Relaxed structures: SiP2

Sheets with different numbers of (010) layers were taken from layered SiP2, stacked as in the bulk. Each sheet stands free in vacuum, and its atoms and in-plane lattice relaxed.

A sheet of SiP2 (Pbam), 1 layer, relaxed in r2SCAN+D3(BJ) (VASP):
12
Lattice="3.4318 0 0 0 10.0625 0 0 0 18.7794" pbc="T T F"
P 0 7.638 6.616
P 1.716 4.58 7.459
P 1.716 8.795 7.486
Si 0 5.884 8.043
P 0 1.659 8.637
Si 1.716 3.029 9.093
Si 1.716 8.06 9.686
P 0 6.69 10.143
Si 0 0.853 10.736
P 1.716 3.764 11.294
P 1.716 9.612 11.32
P 0 2.606 12.164

A sheet of SiP2 (Pbam), 2 layers, relaxed in r2SCAN+D3(BJ) (VASP):
24
Lattice="3.4322 0 0 0 9.97 0 0 0 25.7134" pbc="T T F"
P 0 7.61 6.445
P 1.716 4.537 7.3
P 1.716 8.759 7.326
Si 0 5.849 7.862
P 0 1.666 8.547
Si 1.716 3.042 8.986
Si 1.716 8.002 9.522
P 0 6.629 9.967
Si 0 0.873 10.648
P 1.716 3.797 11.186
P 1.716 9.52 11.185
P 0 2.643 12.065
P 0 7.327 13.648
P 1.716 0.45 14.528
P 1.716 6.173 14.528
Si 0 9.097 15.065
P 0 3.341 15.746
Si 1.716 1.968 16.191
Si 1.716 6.928 16.727
P 0 8.304 17.166
Si 0 4.121 17.852
P 1.716 1.211 18.387
P 1.716 5.433 18.414
P 0 2.36 19.268
